Crystal record: SrZrAl2 (Amm2)

This crystal was modelled from SrZrGa2 (Amm2; itself made from NdGa by substitution) by replacing Ga by Al.

PBEsol: plane-wave DFT (VASP), gave the structure
PET-OMAD-S: machine-learned potential, relaxed for itself

Computing times, on virtual CPUs of a shared server
Method | k-points | One run
PBEsol (VASP) | 10×11×11 | 4.2 min on 2 CPUs
PET-OMAD-S | n/a | under 1 s on 1 CPU
One run is the wall time to compute the 4-atom cell from scratch, at fixed geometry with those k-points, plus any analysis of its bands, orbitals and charges, which differs between methods.

The cell's proportions changed by 31% as it relaxed. A machine-learned potential finds that this structure, once disturbed, distorts and gains at least 7 meV per atom. The density of states is a broadened average over interpolated bands, and can be 20% or more from the value at the Fermi level itself. The Fermi velocity is from interpolated bands, which at times puts it 10 to 20% too low.

The crystal is orthorhombic (Amm2). Its primitive cell in POSCAR format:
SrZrAl2
1.0
0 4.4375 0
6.2642 0 1.7237
6.2642 0 -1.7237
Al Sr Zr
2 1 1
Direct
0.5 0.4246 0.4246
0 0.5473 0.5473
0.5 0.1672 0.1672
0 0.8609 0.8609

Formation energy (eV/atom): PBEsol gives −0.057, PET-OMAD-S gives −0.086
Volume per atom (Å³): PBEsol gives 23.96, PET-OMAD-S gives 23.61
Bulk modulus (GPa): PET-OMAD-S gives 50
Density of states at E_F (states/eV per atom): PBEsol gives 1.05
Mean Fermi velocity (10⁵ m/s): PBEsol gives 2.7

It has no band gap in PBEsol, and the states at the Fermi level are mainly Zr d.

At 0 K, PET-OMAD-S finds it unstable, with imaginary vibration in a supercell of 64 atoms (down to 58i cm⁻¹).